Relaxed structures: Hf2ZrTiO8

Biaxial strain was applied to Hf2ZrTiO8 in the (001) plane. Positive strain is tensile. Indices refer to the conventional cell of the ordered crystal (Cmm2). On the tetragonal axes of the simpler crystal in which Ti and Zr aren't told apart, (001) is of the type {001}. The atoms and the rest of the lattice relaxed, so that the only stress is the imposed one.

Hf2ZrTiO8 (Cmm2), relaxed in r2SCAN:
{"group": "Cmm2", "cell": {"a": 6.754, "b": 6.776, "c": 6.336}, "sites": [["Hf", "2a", 0, 0, 0.7509], ["Hf", "2b", 0, 0.5, 0.0044], ["O", "4d", 0.1949, 0.5, 0.7518], ["O", "4d", 0.2052, 0.5, 0.2482], ["O", "4e", 0, 0.1893, 0.4881], ["O", "4e", 0, 0.1908, 0.0116], ["Ti", "2a", 0, 0, 0.2498], ["Zr", "2b", 0, 0.5, 0.4953]]}

Hf2ZrTiO8 (Cmm2), relaxed in r2SCAN+rVV10:
{"group": "Cmm2", "cell": {"a": 6.736, "b": 6.757, "c": 6.33}, "sites": [["Hf", "2a", 0, 0, 0.2491], ["Hf", "2b", 0, 0.5, 0.9956], ["O", "4d", 0.1949, 0.5, 0.2481], ["O", "4d", 0.2055, 0.5, 0.7518], ["O", "4e", 0, 0.1895, 0.5118], ["O", "4e", 0, 0.191, 0.9883], ["Ti", "2a", 0, 0, 0.7503], ["Zr", "2b", 0, 0.5, 0.5046]]}

Hf2ZrTiO8 (Cmm2), relaxed in HSEsol:
{"group": "Cmm2", "cell": {"a": 6.697, "b": 6.718, "c": 6.295}, "sites": [["Hf", "2a", 0, 0, 0.2494], ["Hf", "2b", 0, 0.5, 0.9953], ["O", "4d", 0.1942, 0.5, 0.2488], ["O", "4d", 0.2055, 0.5, 0.7511], ["O", "4e", 0, 0.1891, 0.5128], ["O", "4e", 0, 0.1901, 0.9874], ["Ti", "2a", 0, 0, 0.7502], ["Zr", "2b", 0, 0.5, 0.5049]]}

Hf2ZrTiO8 (Cmm2), -2.4% biaxial strain in the (001) plane, relaxed in r2SCAN:
{"group": "Cmm2", "cell": {"a": 6.592, "b": 6.614, "c": 6.442}, "sites": [["Hf", "2a", 0, 0, 0.2493], ["Hf", "2b", 0, 0.5, 0.9952], ["O", "4d", 0.1933, 0.5, 0.248], ["O", "4d", 0.2053, 0.5, 0.7519], ["O", "4e", 0, 0.1888, 0.5115], ["O", "4e", 0, 0.19, 0.9886], ["Ti", "2a", 0, 0, 0.7508], ["Zr", "2b", 0, 0.5, 0.5047]]}

Hf2ZrTiO8 (Cmm2), -2.4% biaxial strain in the (001) plane, relaxed in PBEsol:
{"group": "Cmm2", "cell": {"a": 6.581, "b": 6.598, "c": 6.417}, "sites": [["Hf", "2a", 0, 0, 0.2495], ["Hf", "2b", 0, 0.5, 0.9952], ["O", "4d", 0.1932, 0.5, 0.2483], ["O", "4d", 0.2053, 0.5, 0.7515], ["O", "4e", 0, 0.1889, 0.5117], ["O", "4e", 0, 0.1899, 0.9884], ["Ti", "2a", 0, 0, 0.7507], ["Zr", "2b", 0, 0.5, 0.5046]]}

Hf2ZrTiO8 (Cmm2), -2.4% biaxial strain in the (001) plane, relaxed in r2SCAN+rVV10:
{"group": "Cmm2", "cell": {"a": 6.574, "b": 6.595, "c": 6.437}, "sites": [["Hf", "2a", 0, 0, 0.7507], ["Hf", "2b", 0, 0.5, 0.0048], ["O", "4d", 0.1933, 0.5, 0.752], ["O", "4d", 0.2055, 0.5, 0.2481], ["O", "4e", 0, 0.1888, 0.4885], ["O", "4e", 0, 0.19, 0.0114], ["Ti", "2a", 0, 0, 0.2491], ["Zr", "2b", 0, 0.5, 0.4954]]}

Hf2ZrTiO8 (Cmm2), -2.4% biaxial strain in the (001) plane, relaxed in HSE06:
{"group": "Cmm2", "cell": {"a": 6.582, "b": 6.604, "c": 6.434}, "sites": [["Hf", "2a", 0, 0, 0.2496], ["Hf", "2b", 0, 0.5, 0.9949], ["O", "4d", 0.1927, 0.5, 0.2487], ["O", "4d", 0.2054, 0.5, 0.7511], ["O", "4e", 0, 0.1886, 0.5124], ["O", "4e", 0, 0.1892, 0.9878], ["Ti", "2a", 0, 0, 0.7506], ["Zr", "2b", 0, 0.5, 0.505]]}

Hf2ZrTiO8 (Cmm2), -2.4% biaxial strain in the (001) plane, relaxed in HSEsol:
{"group": "Cmm2", "cell": {"a": 6.536, "b": 6.557, "c": 6.401}, "sites": [["Hf", "2a", 0, 0, 0.7504], ["Hf", "2b", 0, 0.5, 0.0051], ["O", "4d", 0.1926, 0.5, 0.7514], ["O", "4d", 0.2055, 0.5, 0.2488], ["O", "4e", 0, 0.1885, 0.4875], ["O", "4e", 0, 0.1892, 0.0123], ["Ti", "2a", 0, 0, 0.2494], ["Zr", "2b", 0, 0.5, 0.4951]]}

Hf2ZrTiO8 (Cmm2), -1.2% biaxial strain in the (001) plane, relaxed in r2SCAN:
{"group": "Cmm2", "cell": {"a": 6.673, "b": 6.695, "c": 6.387}, "sites": [["Hf", "2a", 0, 0, 0.2492], ["Hf", "2b", 0, 0.5, 0.9954], ["O", "4d", 0.1942, 0.5, 0.2481], ["O", "4d", 0.2054, 0.5, 0.7518], ["O", "4e", 0, 0.1892, 0.5117], ["O", "4e", 0, 0.1905, 0.9885], ["Ti", "2a", 0, 0, 0.7506], ["Zr", "2b", 0, 0.5, 0.5047]]}

Hf2ZrTiO8 (Cmm2), -1.2% biaxial strain in the (001) plane, relaxed in PBEsol:
{"group": "Cmm2", "cell": {"a": 6.662, "b": 6.679, "c": 6.361}, "sites": [["Hf", "2a", 0, 0, 0.7506], ["Hf", "2b", 0, 0.5, 0.0046], ["O", "4d", 0.1942, 0.5, 0.7516], ["O", "4d", 0.2054, 0.5, 0.2485], ["O", "4e", 0, 0.1894, 0.4881], ["O", "4e", 0, 0.1905, 0.0118], ["Ti", "2a", 0, 0, 0.2496], ["Zr", "2b", 0, 0.5, 0.4953]]}

Hf2ZrTiO8 (Cmm2), -1.2% biaxial strain in the (001) plane, relaxed in r2SCAN+rVV10:
{"group": "Cmm2", "cell": {"a": 6.655, "b": 6.676, "c": 6.381}, "sites": [["Hf", "2a", 0, 0, 0.7508], ["Hf", "2b", 0, 0.5, 0.0046], ["O", "4d", 0.1942, 0.5, 0.7519], ["O", "4d", 0.2057, 0.5, 0.2481], ["O", "4e", 0, 0.1892, 0.4883], ["O", "4e", 0, 0.1906, 0.0115], ["Ti", "2a", 0, 0, 0.2494], ["Zr", "2b", 0, 0.5, 0.4954]]}

Hf2ZrTiO8 (Cmm2), -1.2% biaxial strain in the (001) plane, relaxed in HSE06:
{"group": "Cmm2", "cell": {"a": 6.663, "b": 6.685, "c": 6.379}, "sites": [["Hf", "2a", 0, 0, 0.7505], ["Hf", "2b", 0, 0.5, 0.0049], ["O", "4d", 0.1935, 0.5, 0.7512], ["O", "4d", 0.2054, 0.5, 0.249], ["O", "4e", 0, 0.189, 0.4874], ["O", "4e", 0, 0.1897, 0.0124], ["Ti", "2a", 0, 0, 0.2497], ["Zr", "2b", 0, 0.5, 0.495]]}

Hf2ZrTiO8 (Cmm2), -1.2% biaxial strain in the (001) plane, relaxed in HSEsol:
{"group": "Cmm2", "cell": {"a": 6.617, "b": 6.637, "c": 6.346}, "sites": [["Hf", "2a", 0, 0, 0.2495], ["Hf", "2b", 0, 0.5, 0.9951], ["O", "4d", 0.1935, 0.5, 0.2487], ["O", "4d", 0.2057, 0.5, 0.7512], ["O", "4e", 0, 0.1889, 0.5126], ["O", "4e", 0, 0.1898, 0.9875], ["Ti", "2a", 0, 0, 0.7504], ["Zr", "2b", 0, 0.5, 0.5049]]}

Hf2ZrTiO8 (Cmm2), +1.2% biaxial strain in the (001) plane, relaxed in r2SCAN:
{"group": "Cmm2", "cell": {"a": 6.835, "b": 6.857, "c": 6.29}, "sites": [["Hf", "2a", 0, 0, 0.7512], ["Hf", "2b", 0, 0.5, 0.0041], ["O", "4d", 0.1954, 0.5, 0.7517], ["O", "4d", 0.2046, 0.5, 0.2483], ["O", "4e", 0, 0.1891, 0.4879], ["O", "4e", 0, 0.1909, 0.0117], ["Ti", "2a", 0, 0, 0.2502], ["Zr", "2b", 0, 0.5, 0.4953]]}

Hf2ZrTiO8 (Cmm2), +1.2% biaxial strain in the (001) plane, relaxed in PBEsol:
{"group": "Cmm2", "cell": {"a": 6.824, "b": 6.841, "c": 6.263}, "sites": [["Hf", "2a", 0, 0, 0.249], ["Hf", "2b", 0, 0.5, 0.9959], ["O", "4d", 0.1955, 0.5, 0.2486], ["O", "4d", 0.2046, 0.5, 0.7514], ["O", "4e", 0, 0.1895, 0.5124], ["O", "4e", 0, 0.1909, 0.988], ["Ti", "2a", 0, 0, 0.7497], ["Zr", "2b", 0, 0.5, 0.5047]]}

Hf2ZrTiO8 (Cmm2), +1.2% biaxial strain in the (001) plane, relaxed in r2SCAN+rVV10:
{"group": "Cmm2", "cell": {"a": 6.817, "b": 6.839, "c": 6.283}, "sites": [["Hf", "2a", 0, 0, 0.249], ["Hf", "2b", 0, 0.5, 0.9958], ["O", "4d", 0.1955, 0.5, 0.2482], ["O", "4d", 0.2051, 0.5, 0.7518], ["O", "4e", 0, 0.1894, 0.5121], ["O", "4e", 0, 0.1911, 0.9882], ["Ti", "2a", 0, 0, 0.75], ["Zr", "2b", 0, 0.5, 0.5047]]}

Hf2ZrTiO8 (Cmm2), +1.2% biaxial strain in the (001) plane, relaxed in HSE06:
{"group": "Cmm2", "cell": {"a": 6.824, "b": 6.847, "c": 6.284}, "sites": [["Hf", "2a", 0, 0, 0.2491], ["Hf", "2b", 0, 0.5, 0.9956], ["O", "4d", 0.1946, 0.5, 0.249], ["O", "4d", 0.2043, 0.5, 0.7509], ["O", "4e", 0, 0.1887, 0.5131], ["O", "4e", 0, 0.1899, 0.9873], ["Ti", "2a", 0, 0, 0.7496], ["Zr", "2b", 0, 0.5, 0.505]]}

Hf2ZrTiO8 (Cmm2), +1.2% biaxial strain in the (001) plane, relaxed in HSEsol:
{"group": "Cmm2", "cell": {"a": 6.778, "b": 6.798, "c": 6.249}, "sites": [["Hf", "2a", 0, 0, 0.7507], ["Hf", "2b", 0, 0.5, 0.0045], ["O", "4d", 0.1948, 0.5, 0.7511], ["O", "4d", 0.205, 0.5, 0.2489], ["O", "4e", 0, 0.189, 0.4869], ["O", "4e", 0, 0.1902, 0.0128], ["Ti", "2a", 0, 0, 0.2501], ["Zr", "2b", 0, 0.5, 0.4951]]}

Hf2ZrTiO8 (Cmm2), +2.4% biaxial strain in the (001) plane, relaxed in r2SCAN:
{"group": "Cmm2", "cell": {"a": 6.916, "b": 6.939, "c": 6.249}, "sites": [["Hf", "2a", 0, 0, 0.2484], ["Hf", "2b", 0, 0.5, 0.9961], ["O", "4d", 0.1957, 0.5, 0.2484], ["O", "4d", 0.2036, 0.5, 0.7516], ["O", "4e", 0, 0.1887, 0.5125], ["O", "4e", 0, 0.1907, 0.9882], ["Ti", "2a", 0, 0, 0.7492], ["Zr", "2b", 0, 0.5, 0.5048]]}

Hf2ZrTiO8 (Cmm2), +2.4% biaxial strain in the (001) plane, relaxed in PBEsol:
{"group": "Cmm2", "cell": {"a": 6.905, "b": 6.922, "c": 6.221}, "sites": [["Hf", "2a", 0, 0, 0.7512], ["Hf", "2b", 0, 0.5, 0.0039], ["O", "4d", 0.1958, 0.5, 0.7513], ["O", "4d", 0.2036, 0.5, 0.2487], ["O", "4e", 0, 0.189, 0.4873], ["O", "4e", 0, 0.1908, 0.0122], ["Ti", "2a", 0, 0, 0.2507], ["Zr", "2b", 0, 0.5, 0.4952]]}

Hf2ZrTiO8 (Cmm2), +2.4% biaxial strain in the (001) plane, relaxed in r2SCAN+rVV10:
{"group": "Cmm2", "cell": {"a": 6.898, "b": 6.92, "c": 6.241}, "sites": [["Hf", "2a", 0, 0, 0.2486], ["Hf", "2b", 0, 0.5, 0.9961], ["O", "4d", 0.1958, 0.5, 0.2483], ["O", "4d", 0.2042, 0.5, 0.7517], ["O", "4e", 0, 0.189, 0.5124], ["O", "4e", 0, 0.191, 0.9882], ["Ti", "2a", 0, 0, 0.7494], ["Zr", "2b", 0, 0.5, 0.5047]]}

Hf2ZrTiO8 (Cmm2), +2.4% biaxial strain in the (001) plane, relaxed in HSE06:
{"group": "Cmm2", "cell": {"a": 6.905, "b": 6.929, "c": 6.243}, "sites": [["Hf", "2a", 0, 0, 0.2488], ["Hf", "2b", 0, 0.5, 0.9958], ["O", "4d", 0.1948, 0.5, 0.2491], ["O", "4d", 0.2032, 0.5, 0.7508], ["O", "4e", 0, 0.1881, 0.5135], ["O", "4e", 0, 0.1897, 0.9872], ["Ti", "2a", 0, 0, 0.7491], ["Zr", "2b", 0, 0.5, 0.5051]]}

Hf2ZrTiO8 (Cmm2), +2.4% biaxial strain in the (001) plane, relaxed in HSEsol:
{"group": "Cmm2", "cell": {"a": 6.858, "b": 6.879, "c": 6.207}, "sites": [["Hf", "2a", 0, 0, 0.751], ["Hf", "2b", 0, 0.5, 0.0043], ["O", "4d", 0.1951, 0.5, 0.751], ["O", "4d", 0.2041, 0.5, 0.249], ["O", "4e", 0, 0.1885, 0.4866], ["O", "4e", 0, 0.19, 0.0129], ["Ti", "2a", 0, 0, 0.2506], ["Zr", "2b", 0, 0.5, 0.4951]]}

Hf2ZrTiO8 (Cmm2), +2.4% biaxial strain in the (001) plane, other dimensions held, relaxed in r2SCAN:
{"group": "Cmm2", "cell": {"a": 6.916, "b": 6.939, "c": 6.336}, "sites": [["Hf", "2a", 0, 0, 0.247], ["Hf", "2b", 0, 0.5, 0.9962], ["O", "4d", 0.1949, 0.5, 0.2486], ["O", "4d", 0.2027, 0.5, 0.7518], ["O", "4e", 0, 0.1879, 0.5127], ["O", "4e", 0, 0.1902, 0.9888], ["Ti", "2a", 0, 0, 0.7478], ["Zr", "2b", 0, 0.5, 0.5051]]}

Hf2ZrTiO8 (Cmm2), +2.4% biaxial strain in the (001) plane, other dimensions held, relaxed in PBEsol:
{"group": "Cmm2", "cell": {"a": 6.905, "b": 6.922, "c": 6.31}, "sites": [["Hf", "2a", 0, 0, 0.7524], ["Hf", "2b", 0, 0.5, 0.0039], ["O", "4d", 0.195, 0.5, 0.7511], ["O", "4d", 0.2026, 0.5, 0.2486], ["O", "4e", 0, 0.1882, 0.4871], ["O", "4e", 0, 0.1902, 0.0116], ["Ti", "2a", 0, 0, 0.2519], ["Zr", "2b", 0, 0.5, 0.4949]]}

Hf2ZrTiO8 (Cmm2), +2.4% biaxial strain in the (001) plane, other dimensions held, relaxed in r2SCAN+rVV10:
{"group": "Cmm2", "cell": {"a": 6.898, "b": 6.92, "c": 6.329}, "sites": [["Hf", "2a", 0, 0, 0.248], ["Hf", "2b", 0, 0.5, 0.996], ["O", "4d", 0.1951, 0.5, 0.2484], ["O", "4d", 0.2032, 0.5, 0.7518], ["O", "4e", 0, 0.1883, 0.5124], ["O", "4e", 0, 0.1904, 0.9885], ["Ti", "2a", 0, 0, 0.7489], ["Zr", "2b", 0, 0.5, 0.5049]]}

Hf2ZrTiO8 (Cmm2), +2.4% biaxial strain in the (001) plane, other dimensions held, relaxed in HSE06:
{"group": "Cmm2", "cell": {"a": 6.905, "b": 6.929, "c": 6.329}, "sites": [["Hf", "2a", 0, 0, 0.2469], ["Hf", "2b", 0, 0.5, 0.9959], ["O", "4d", 0.1941, 0.5, 0.2495], ["O", "4d", 0.2023, 0.5, 0.7509], ["O", "4e", 0, 0.1873, 0.5139], ["O", "4e", 0, 0.1893, 0.988], ["Ti", "2a", 0, 0, 0.7471], ["Zr", "2b", 0, 0.5, 0.5055]]}

Hf2ZrTiO8 (Cmm2), +2.4% biaxial strain in the (001) plane, other dimensions held, relaxed in HSEsol:
{"group": "Cmm2", "cell": {"a": 6.858, "b": 6.879, "c": 6.295}, "sites": [["Hf", "2a", 0, 0, 0.7514], ["Hf", "2b", 0, 0.5, 0.0043], ["O", "4d", 0.1943, 0.5, 0.751], ["O", "4d", 0.2031, 0.5, 0.249], ["O", "4e", 0, 0.1878, 0.4866], ["O", "4e", 0, 0.1893, 0.0126], ["Ti", "2a", 0, 0, 0.2509], ["Zr", "2b", 0, 0.5, 0.4948]]}
